Monoclinic ZrPtPd2Si4 from first principles

This crystal was derived from TiPtPd2Si4 (Pm; itself made from TiSi by substitution) by replacing Ti by Zr.

Method
GPAW relaxed the cell in LDA, with GPAW's LDA PAW data sets, plane waves to 550 eV, Gaussian smearing of 0.1 eV. A copy was also relaxed with the machine-learned potential PET-OMAD-S.

Computing times, on virtual CPUs of a shared server
Method | k-points | One run
LDA (GPAW) | 8×11×7 | 2.1 min on 8 CPUs
r2SCAN+rVV10 (VASP) | 8×11×7 | not given
PET-OMAD-S | n/a | under 1 s on 1 CPU
One run is the wall time to compute the 8-atom cell from scratch, at fixed geometry with those k-points, plus any analysis of its bands, orbitals and charges, which differs between methods.

The density of states is a broadened average over interpolated bands, and can be 20% or more from the value at the Fermi level itself.

Structure
Monoclinic, Pm (No. 6), with a = 5.519 Å, b = 3.538 Å, c = 6.620 Å, β = 114.0°
Si 1b (0.098, 1/2, 0.401), 1a (0.931, 0, 0.625), 1a (0.669, 0, 0.064), 1b (0.320, 1/2, 0.901)
Zr 1b (0.589, 1/2, 0.348)
Pd 1a (0.145, 0, 0.166), 1b (0.854, 1/2, 0.842)
Pt 1a (0.394, 0, 0.653)

Stability
At 0 K, PET-OMAD-S finds no imaginary vibration in a supercell of 64 atoms.

Properties
Property | Method and value
Formation energy (eV/atom) | LDA gives −0.550, PET-OMAD-S gives −0.559
Volume per atom (Å³) | LDA gives 14.76, PET-OMAD-S gives 14.98
Bulk modulus (GPa) | PET-OMAD-S gives 143
Density of states at E_F (states/eV per atom) | LDA gives 0.37

It has no band gap in LDA.